Relaxed structures: CuZn8

Films of CuZn8 were cut with (100) or (110) faces. Each has the bulk's composition, and bare surfaces. Indices refer to the conventional cell of the ordered crystal (I4/mmm). On the cubic axes of the simpler crystal in which Cu and Zn aren't told apart, (100) is of the type {110} and (110) is of the type {100}. The in-plane lattice was held at the bulk's, and all atoms relaxed.

CuZn8 (I4/mmm), relaxed in PBEsol:
{"group": "I4/mmm", "cell": {"a": 8.051, "c": 3.779}, "sites": [["Cu", "2a", 0, 0, 0], ["Zn", "8h", 0.1637, 0.1637, 0.5], ["Zn", "8i", 0, 0.3306, 0]]}

The (100) surface of CuZn8 (I4/mmm), 8.0 Å film, relaxed in r2SCAN:
18
Lattice="3.8003 0 0 0 8.0738 0 0 0 19.7353" pbc="T T F"
Zn 0 0 6.475
Zn 0 2.751 6.502
Zn 0 5.323 6.502
Zn 1.9 1.372 7.614
Zn 1.9 6.701 7.614
Cu 1.9 4.037 7.734
Zn 0 0 9.239
Zn 0 2.698 9.166
Zn 0 5.376 9.166
Zn 1.9 4.037 10.496
Zn 1.9 1.339 10.569
Zn 1.9 6.735 10.569
Cu 0 0 12.001
Zn 0 2.664 12.122
Zn 0 5.409 12.122
Zn 1.9 1.286 13.233
Zn 1.9 6.788 13.233
Zn 1.9 4.037 13.261

The (100) surface of CuZn8 (I4/mmm), 8.0 Å film, relaxed in PBEsol:
18
Lattice="3.7809 0 0 0 8.0493 0 0 0 19.7353" pbc="T T F"
Zn 0 0 6.49
Zn 0 2.742 6.518
Zn 0 5.308 6.518
Zn 1.89 1.369 7.644
Zn 1.89 6.68 7.644
Cu 1.89 4.025 7.757
Zn 0 0 9.243
Zn 0 2.691 9.174
Zn 0 5.358 9.174
Zn 1.89 4.025 10.493
Zn 1.89 1.334 10.561
Zn 1.89 6.716 10.561
Cu 0 0 11.979
Zn 0 2.655 12.091
Zn 0 5.394 12.091
Zn 1.89 1.283 13.217
Zn 1.89 4.025 13.245
Zn 1.89 6.766 13.217

The (110) surface of CuZn8 (I4/mmm), 11.4 Å film, relaxed in r2SCAN:
18
Lattice="3.8003 0 0 -1.9002 5.709 0 0 0 22.435" pbc="T T F"
Zn 1.9 1.893 6.513
Zn 0 3.816 6.513
Zn 0 0 6.561
Cu 1.9 0 8.41
Zn 0 1.877 8.407
Zn 1.9 3.832 8.407
Zn 0 0 10.241
Zn 1.9 1.887 10.266
Zn 0 3.822 10.266
Zn 1.9 0 12.194
Zn 0 1.887 12.169
Zn 1.9 3.822 12.169
Cu 0 0 14.025
Zn 1.9 1.877 14.028
Zn 0 3.832 14.028
Zn 1.9 0 15.874
Zn 0 1.893 15.922
Zn 1.9 3.816 15.922

The (110) surface of CuZn8 (I4/mmm), 11.4 Å film, relaxed in PBEsol:
18
Lattice="3.7809 0 0 -1.8904 5.6917 0 0 0 22.435" pbc="T T F"
Zn 1.89 1.886 6.514
Zn 0 3.806 6.514
Zn 0 0 6.556
Cu 1.89 0 8.416
Zn 0 1.869 8.408
Zn 1.89 3.823 8.408
Zn 0 0 10.242
Zn 1.89 1.882 10.266
Zn 0 3.81 10.266
Zn 1.89 0 12.193
Zn 0 1.882 12.169
Zn 1.89 3.81 12.169
Cu 0 0 14.019
Zn 1.89 1.869 14.027
Zn 0 3.823 14.027
Zn 1.89 0 15.879
Zn 0 1.886 15.921
Zn 1.89 3.806 15.921
